Relaxed structures: Cd2Zn3STe4

Films of Cd2Zn3STe4 with (11-20) faces were cut to different thicknesses. Each has the bulk's composition, and bare surfaces. Indices refer to the conventional cell of the ordered crystal (R3m). The in-plane lattice was held at the bulk's, and all atoms relaxed.

The (11-20) surface of Cd2Zn3STe4 (R3m), 4.3 Å film, relaxed in HSE06:
20
Lattice="18.1256 -0.0039 0 -1.0477 7.4807 0 0 0 15.1528" pbc="T T F"
Te 9.948 2.731 6.108
Te 2.386 3.892 6.061
Te 17.072 0.665 6.274
Te 5.422 6.976 6.263
S 12.967 5.447 6.9
Cd 8.967 0.358 7.182
Cd 1.428 1.543 7.223
Zn 12.221 3.297 7.247
Zn 4.635 4.638 7.167
Zn 15.136 5.965 7.399
Zn 15.66 2.225 7.754
Cd 0.905 5.283 7.93
Zn 11.697 7.037 7.906
Zn 5.159 0.898 7.986
Cd 8.443 4.099 7.971
S 13.49 1.706 8.253
Te 5.946 3.235 8.89
Te 16.548 4.405 8.879
Te 9.425 6.472 9.045
Te 2.91 0.152 9.092

The (11-20) surface of Cd2Zn3STe4 (R3m), 4.3 Å film, relaxed in PBEsol:
20
Lattice="17.9165 -0.0008 0 -1.0344 7.3856 0 0 0 15.1528" pbc="T T F"
Te 9.846 2.69 6.101
Te 2.368 3.843 6.056
Te 16.87 0.663 6.276
Te 5.361 6.885 6.262
S 12.814 5.381 6.874
Cd 8.863 0.354 7.206
Cd 1.41 1.528 7.241
Zn 4.58 4.581 7.182
Zn 12.082 3.255 7.255
Zn 14.956 5.897 7.404
Zn 15.473 2.204 7.748
Cd 8.346 4.046 7.947
Cd 0.893 5.221 7.911
Zn 11.565 6.948 7.897
Zn 5.097 0.888 7.971
S 13.331 1.688 8.278
Te 5.878 3.192 8.89
Te 16.353 4.356 8.877
Te 2.885 0.15 9.097
Te 9.329 6.383 9.052

The (11-20) surface of Cd2Zn3STe4 (R3m), 4.3 Å film, relaxed in r2SCAN:
20
Lattice="18.084 0.0009 0 -1.0434 7.4496 0 0 0 15.1528" pbc="T T F"
Te 2.395 3.872 6.048
Te 9.941 2.729 6.096
Te 17.03 0.652 6.285
Te 5.408 6.947 6.272
S 12.937 5.427 6.917
Cd 8.944 0.372 7.201
Cd 1.425 1.539 7.24
Zn 4.62 4.621 7.169
Zn 12.191 3.29 7.25
Zn 15.095 5.94 7.412
Zn 15.617 2.215 7.741
Cd 0.903 5.264 7.913
Zn 11.669 7.015 7.902
Zn 5.142 0.896 7.984
Cd 8.423 4.097 7.952
S 13.459 1.702 8.236
Te 5.929 3.223 8.88
Te 16.508 4.377 8.868
Te 2.916 0.147 9.105
Te 9.419 6.454 9.057

The (11-20) surface of Cd2Zn3STe4 (R3m), 4.3 Å film, relaxed in r2SCAN+rVV10:
20
Lattice="18.0067 0.0063 0 -1.0367 7.4017 0 0 0 15.1528" pbc="T T F"
Te 2.389 3.842 6.037
Te 9.895 2.717 6.088
Te 16.965 0.65 6.276
Te 5.382 6.913 6.262
S 12.884 5.398 6.901
Cd 8.9 0.375 7.208
Cd 1.424 1.525 7.248
Zn 4.599 4.597 7.17
Zn 12.136 3.271 7.251
Zn 15.037 5.902 7.413
Zn 15.555 2.202 7.739
Cd 8.382 4.076 7.945
Cd 0.905 5.226 7.905
Zn 11.618 6.972 7.902
Zn 5.117 0.896 7.983
S 13.402 1.697 8.252
Te 5.9 3.212 8.891
Te 16.446 4.351 8.876
Te 2.907 0.142 9.116
Te 9.377 6.418 9.064

The (11-20) surface of Cd2Zn3STe4 (R3m), 6.5 Å film, relaxed in HSE06:
30
Lattice="18.1256 -0.0039 0 -1.0477 7.4807 0 0 0 17.3056" pbc="T T F"
Te 9.985 2.785 6.149
Te 2.225 4.129 6.117
Te 16.706 1.004 6.329
Te 5.294 7.105 6.307
S 12.906 5.451 6.732
Cd 8.997 0.28 6.752
Cd 1.248 1.622 6.787
Zn 4.644 4.651 6.908
Zn 15.081 6.063 7.023
Zn 12.36 3.227 7.126
Te 2.817 0.266 8.653
Zn 5.502 0.575 8.653
S 13.398 1.768 8.653
Zn 15.78 1.997 8.653
Te 6.01 3.236 8.653
Cd 8.888 3.593 8.653
Te 16.518 4.601 8.653
Cd 1.255 4.973 8.653
Te 9.426 6.361 8.653
Zn 12.063 6.533 8.653
Zn 12.36 3.227 10.18
Zn 15.081 6.063 10.283
Zn 4.644 4.651 10.398
Cd 1.248 1.622 10.519
Cd 8.997 0.28 10.554
S 12.906 5.451 10.574
Te 16.706 1.004 10.976
Te 5.294 7.105 10.999
Te 9.985 2.785 11.157
Te 2.225 4.129 11.189

The (11-20) surface of Cd2Zn3STe4 (R3m), 6.5 Å film, relaxed in PBEsol:
30
Lattice="17.9165 -0.0008 0 -1.0344 7.3856 0 0 0 17.3056" pbc="T T F"
Te 2.211 4.081 6.126
Te 9.877 2.763 6.158
Te 16.498 0.994 6.346
Te 5.217 7.02 6.322
Cd 8.876 0.296 6.811
Cd 1.219 1.613 6.843
S 12.748 5.392 6.753
Zn 4.591 4.596 6.96
Zn 14.9 5.992 7.085
Zn 12.205 3.197 7.182
Te 2.797 0.244 8.653
Zn 5.444 0.553 8.653
S 13.252 1.713 8.653
Zn 15.608 1.95 8.653
Te 5.96 3.177 8.653
Cd 8.807 3.528 8.653
Te 16.344 4.519 8.653
Cd 1.264 4.875 8.653
Te 9.336 6.274 8.653
Zn 11.947 6.513 8.653
Zn 12.205 3.197 10.123
Zn 14.9 5.992 10.221
Zn 4.591 4.596 10.345
Cd 8.876 0.296 10.495
Cd 1.219 1.613 10.463
S 12.748 5.392 10.553
Te 16.498 0.994 10.96
Te 5.217 7.02 10.984
Te 9.877 2.763 11.148
Te 2.211 4.081 11.179

The (11-20) surface of Cd2Zn3STe4 (R3m), 6.5 Å film, relaxed in r2SCAN:
30
Lattice="18.084 0.0009 0 -1.0434 7.4496 0 0 0 17.3056" pbc="T T F"
Te 9.981 2.781 6.142
Te 2.235 4.107 6.109
Te 16.649 0.997 6.338
Te 5.275 7.077 6.315
S 12.879 5.433 6.747
Cd 8.968 0.293 6.777
Cd 1.229 1.617 6.811
Zn 4.628 4.64 6.934
Zn 15.038 6.044 7.06
Zn 12.327 3.226 7.156
Te 2.82 0.257 8.653
Zn 5.49 0.575 8.653
S 13.37 1.754 8.653
Zn 15.74 1.985 8.653
Te 6.001 3.223 8.653
Cd 8.887 3.567 8.653
Te 16.486 4.575 8.653
Cd 1.273 4.928 8.653
Te 9.425 6.338 8.653
Zn 12.048 6.535 8.653
Zn 12.327 3.226 10.149
Zn 15.038 6.044 10.246
Zn 4.628 4.64 10.371
Cd 8.968 0.293 10.529
Cd 1.229 1.617 10.495
S 12.879 5.433 10.559
Te 16.649 0.997 10.968
Te 5.275 7.077 10.99
Te 9.981 2.781 11.163
Te 2.235 4.107 11.196

The (11-20) surface of Cd2Zn3STe4 (R3m), 6.5 Å film, relaxed in r2SCAN+rVV10:
30
Lattice="18.0067 0.0063 0 -1.0367 7.4017 0 0 0 17.3056" pbc="T T F"
Te 9.934 2.769 6.141
Te 2.225 4.084 6.107
Te 16.574 1.002 6.337
Te 5.245 7.043 6.315
Cd 8.924 0.289 6.79
Cd 1.223 1.604 6.821
S 12.822 5.408 6.752
Zn 4.61 4.611 6.939
Zn 14.978 6.008 7.065
Zn 12.271 3.207 7.162
Te 2.81 0.251 8.653
Zn 5.469 0.571 8.653
S 13.316 1.734 8.653
Zn 15.682 1.97 8.653
Te 5.982 3.205 8.653
Cd 8.857 3.533 8.653
Te 16.426 4.548 8.653
Cd 1.281 4.88 8.653
Te 9.389 6.295 8.653
Zn 12.006 6.534 8.653
Zn 12.271 3.207 10.144
Zn 14.978 6.008 10.24
Zn 4.61 4.611 10.366
Cd 8.924 0.289 10.515
Cd 1.223 1.604 10.484
S 12.822 5.408 10.553
Te 16.574 1.002 10.969
Te 5.245 7.043 10.991
Te 9.934 2.769 11.164
Te 2.225 4.084 11.198

The (11-20) surface of Cd2Zn3STe4 (R3m), 8.6 Å film, relaxed in HSE06:
40
Lattice="18.1256 -0.0039 0 -1.0477 7.4807 0 0 0 19.4584" pbc="T T F"
Te 10.074 2.751 6.028
Te 2.211 4.113 5.959
Te 5.329 7.114 6.248
Te 16.712 0.979 6.274
Cd 9.003 0.338 6.847
Cd 1.223 1.672 6.855
Zn 4.559 4.703 6.926
S 12.863 5.468 6.902
Zn 15.033 6.108 7.161
Zn 12.307 3.24 7.304
Cd 8.728 3.714 8.291
Cd 1.115 5.051 8.366
Zn 5.454 0.662 8.487
Zn 15.768 2.045 8.507
Te 2.804 0.292 8.678
S 13.413 1.769 8.742
Te 5.924 3.306 8.664
Zn 12.027 6.658 8.714
Te 16.437 4.633 8.756
Te 9.381 6.408 8.761
Te 16.961 0.892 10.702
Te 9.905 2.668 10.697
Zn 12.551 2.918 10.745
S 12.889 5.509 10.717
Te 2.28 4.033 10.78
Te 5.4 7.047 10.794
Zn 4.93 4.402 10.971
Zn 15.244 5.785 10.952
Cd 1.639 1.311 11.093
Cd 8.204 7.454 11.167
Zn 11.783 6.981 12.155
Zn 15.557 2.368 12.297
Zn 5.083 0.963 12.532
S 13.387 1.728 12.557
Cd 8.48 4.079 12.611
Cd 0.699 5.412 12.603
Te 5.853 3.374 13.211
Te 16.188 4.72 13.184
Te 9.551 6.492 13.43
Te 2.734 0.373 13.499

The (11-20) surface of Cd2Zn3STe4 (R3m), 8.6 Å film, relaxed in PBEsol:
40
Lattice="17.9165 -0.0008 0 -1.0344 7.3856 0 0 0 19.4584" pbc="T T F"
Te 9.979 2.721 6.043
Te 2.192 4.063 5.97
Te 16.511 0.971 6.307
Te 5.258 7.035 6.281
Cd 8.886 0.359 6.925
Cd 1.199 1.668 6.93
S 12.699 5.406 6.938
Zn 4.495 4.654 6.979
Zn 14.847 6.043 7.228
Zn 12.155 3.204 7.367
Cd 8.631 3.655 8.287
Cd 1.109 4.966 8.366
Zn 5.399 0.647 8.513
Zn 15.594 2.006 8.528
Te 2.784 0.276 8.706
Te 5.858 3.26 8.679
Zn 11.898 6.606 8.739
S 13.267 1.731 8.762
Te 16.253 4.562 8.774
Te 9.281 6.321 8.792
Te 16.77 0.869 10.684
Te 9.799 2.628 10.666
Zn 12.415 2.913 10.719
S 12.749 5.424 10.696
Te 2.266 3.969 10.752
Te 5.341 6.953 10.779
Zn 4.882 4.34 10.945
Zn 15.077 5.698 10.93
Cd 1.626 1.273 11.093
Cd 8.114 7.347 11.171
Zn 11.638 6.897 12.091
Zn 15.364 2.35 12.23
Zn 5.012 0.961 12.48
S 13.217 1.714 12.52
Cd 8.369 4.052 12.533
Cd 0.682 5.361 12.528
Te 5.775 3.342 13.177
Te 15.994 4.664 13.152
Te 9.461 6.414 13.415
Te 2.709 0.37 13.489

The (11-20) surface of Cd2Zn3STe4 (R3m), 8.6 Å film, relaxed in r2SCAN:
40
Lattice="18.084 0.0009 0 -1.0434 7.4496 0 0 0 19.4584" pbc="T T F"
Te 2.219 4.093 5.948
Te 10.08 2.743 6.019
Te 16.657 0.974 6.291
Te 5.31 7.089 6.267
Cd 8.974 0.357 6.88
Cd 1.205 1.675 6.887
Zn 4.538 4.692 6.948
S 12.832 5.45 6.928
Zn 14.986 6.092 7.198
Zn 12.278 3.236 7.332
Cd 8.717 3.693 8.277
Cd 1.119 5.014 8.358
Zn 5.444 0.66 8.503
Zn 15.73 2.032 8.519
Te 2.807 0.286 8.686
S 13.387 1.761 8.745
Te 5.911 3.295 8.662
Zn 12.005 6.645 8.731
Te 16.398 4.609 8.758
Te 9.373 6.384 8.772
Te 16.919 0.884 10.7
Te 9.894 2.659 10.686
Zn 12.527 2.921 10.728
S 12.865 5.485 10.713
Te 2.286 4.011 10.773
Te 5.389 7.019 10.796
Zn 15.208 5.756 10.939
Zn 4.923 4.385 10.955
Cd 1.641 1.289 11.1
Cd 8.195 7.418 11.182
Zn 11.756 6.96 12.127
Zn 15.508 2.367 12.26
Zn 5.06 0.967 12.511
S 13.353 1.726 12.53
Cd 8.453 4.082 12.578
Cd 0.683 5.4 12.571
Te 5.832 3.365 13.192
Te 16.135 4.699 13.167
Te 9.558 6.468 13.439
Te 2.741 0.369 13.51

The (11-20) surface of Cd2Zn3STe4 (R3m), 8.6 Å film, relaxed in r2SCAN+rVV10:
40
Lattice="18.0067 0.0063 0 -1.0367 7.4017 0 0 0 19.4584" pbc="T T F"
Te 2.21 4.066 5.946
Te 10.039 2.725 6.017
Te 16.587 0.977 6.292
Te 5.285 7.054 6.271
Cd 8.932 0.357 6.91
Cd 1.2 1.665 6.914
S 12.772 5.425 6.934
Zn 4.514 4.667 6.961
Zn 14.924 6.059 7.211
Zn 12.219 3.217 7.344
Cd 8.679 3.666 8.269
Cd 1.118 4.973 8.354
Zn 5.426 0.656 8.508
Zn 15.668 2.017 8.521
Te 2.8 0.279 8.701
Te 5.888 3.278 8.669
Zn 11.959 6.629 8.733
S 13.332 1.748 8.755
Te 16.334 4.581 8.768
Te 9.336 6.341 8.791
Te 16.852 0.88 10.691
Te 9.854 2.64 10.668
Zn 12.478 2.929 10.725
S 12.814 5.449 10.704
Te 2.282 3.98 10.758
Te 5.369 6.979 10.789
Zn 15.15 5.718 10.937
Zn 4.907 4.357 10.95
Cd 1.637 1.272 11.105
Cd 8.161 7.367 11.19
Zn 11.701 6.918 12.114
Zn 15.443 2.358 12.247
Zn 5.032 0.966 12.498
S 13.291 1.724 12.524
Cd 8.413 4.058 12.548
Cd 0.681 5.365 12.544
Te 5.804 3.353 13.188
Te 16.069 4.678 13.166
Te 9.52 6.426 13.441
Te 2.728 0.365 13.512
